Relaxed structures: KGeH3

One point defect at a time was put into KGeH3: H vacancy (site 2 of 2); K vacancy; Ge vacancy. The perfect cell has 40 atoms. Its lattice was held, and the atoms relaxed.

KGeH3 (Pmn21), relaxed in PBEsol:
{"group": "Pmn2_1", "cell": {"a": 6.986, "b": 4.531, "c": 5.349}, "sites": [["Ge", "2a", 0, 0.6428, 0.4861], ["H", "2a", 0, 0.2883, 0.5075], ["H", "4b", 0.1633, 0.6724, 0.6988], ["K", "2a", 0, 0.1428, 0.9981]]}

A neutral H vacancy (site 2 of 2) in KGeH3 (Pmn21), 40-atom cell, spin-polarized, relaxed in PBEsol:
39
Lattice="0 -9.0615 0 -6.9856 4.5308 -5.3494 6.9856 4.5308 -5.3494" pbc="T T T"
K -0.009 5.162 -10.688
Ge -0.056 -1.629 -8.11
K 3.431 -0.624 -8.05
H 0.065 1.266 -7.977
Ge 0.181 2.881 -8.018
K -3.396 3.863 -8.034
H -0.129 5.828 -7.983
H 1.093 -1.539 -6.976
H -1.188 -1.441 -6.974
H -0.915 3 -6.818
Ge -3.467 -2.916 -5.457
K 0.031 -3.863 -5.354
Ge 3.502 -2.885 -5.435
Ge -3.497 1.628 -5.424
Ge 3.397 1.637 -5.447
H -3.486 -1.31 -5.332
H 3.481 -1.278 -5.338
K -0.048 0.598 -5.342
H -3.485 3.234 -5.319
H 3.418 3.242 -5.307
H 4.583 1.473 -4.36
H -4.612 -3.067 -4.327
H -2.332 -3.044 -4.312
H 2.379 -3.017 -4.277
H 4.666 -2.986 -4.315
H -4.654 1.51 -4.301
H -2.373 1.492 -4.271
H 2.302 1.487 -4.27
Ge -0.028 -6.146 -2.75
K 3.456 -5.158 -2.694
Ge 0.022 -1.634 -2.729
K -3.461 -0.639 -2.699
H 0.066 -3.239 -2.614
H -0.079 1.31 -2.627
H -1.179 -5.968 -1.628
H 1.106 -6.039 -1.601
H -1.112 -1.528 -1.58
H 1.176 -1.464 -1.611
K 0.01 -8.43 -0.011

A neutral K vacancy in KGeH3 (Pmn21), 40-atom cell, relaxed in PBEsol:
39
Lattice="0 -9.0615 0 -6.9856 4.5308 -5.3494 6.9856 4.5308 -5.3494" pbc="T T T"
K 0 0.492 -10.695
H 0 5.628 -8.176
Ge 0 2.813 -8.126
Ge 0 -1.83 -8.02
H 0 1.214 -8.032
K -3.369 -0.518 -7.934
K 3.369 -0.518 -7.934
H -1.179 3.06 -7.071
H 1.179 3.06 -7.071
H -1.174 -1.817 -6.93
H 1.174 -1.817 -6.93
Ge -3.536 -2.833 -5.392
Ge 3.536 -2.833 -5.392
Ge -3.551 1.814 -5.364
Ge 3.551 1.814 -5.364
K 0 -4.036 -5.347
H -3.559 -1.226 -5.298
H 3.559 -1.226 -5.298
H -3.594 3.425 -5.34
H 3.594 3.425 -5.34
H -4.698 -2.996 -4.285
H -2.382 -2.986 -4.273
H 2.382 -2.986 -4.273
H 4.698 -2.996 -4.285
H -4.74 1.688 -4.274
H 4.74 1.688 -4.274
H -2.404 1.713 -4.25
H 2.404 1.713 -4.25
Ge 0 -6.293 -2.699
H 0 -3.349 -2.69
Ge 0 -1.728 -2.735
K -3.385 -0.492 -2.728
K 3.385 -0.492 -2.728
H 0 1.171 -2.741
H -1.162 -6.167 -1.577
H 1.162 -6.167 -1.577
H -1.152 -1.623 -1.6
H 1.152 -1.623 -1.6
K 0 -3.999 -0.064

A neutral Ge vacancy in KGeH3 (Pmn21), 40-atom cell, relaxed in PBEsol:
39
Lattice="0 -9.0615 0 -6.9856 4.5308 -5.3494 6.9856 4.5308 -5.3494" pbc="T T T"
K 0.107 0.569 -10.415
Ge -0.133 -1.982 -8.128
K 3.077 -0.518 -7.987
K -3.525 4.053 -7.979
H 0.667 0.626 -7.856
H -0.507 5.451 -7.931
H 0.796 2.626 -7.675
H 0.723 3.408 -7.632
H 1.067 -2.107 -7.053
H -1.193 -1.609 -6.972
Ge -3.476 -2.762 -5.377
Ge 3.541 -2.805 -5.353
K -0.117 0.515 -5.444
K 6.749 0.664 -5.434
Ge -3.479 1.698 -5.449
Ge 3.372 1.695 -5.413
H -3.335 -1.158 -5.326
H 3.543 -1.195 -5.276
H 3.145 3.291 -5.297
K 0.026 -3.845 -5.222
H -3.606 3.294 -5.243
H -4.715 1.4 -4.465
H -2.33 -2.951 -4.256
H 2.211 1.408 -4.33
H 2.416 -2.905 -4.186
H 4.701 -2.906 -4.226
H -4.603 -2.758 -4.221
H -2.43 1.572 -4.225
H 4.475 1.73 -4.231
Ge -0.101 -6.181 -2.702
K 3.436 -5.115 -2.667
Ge 0.035 -1.557 -2.694
H 0.102 -3.166 -2.587
K -3.407 -0.545 -2.635
H -0.167 1.293 -2.471
H -1.295 -5.898 -1.655
H -1.11 -1.476 -1.553
H 1.171 -1.39 -1.561
H 1.011 -5.989 -1.533
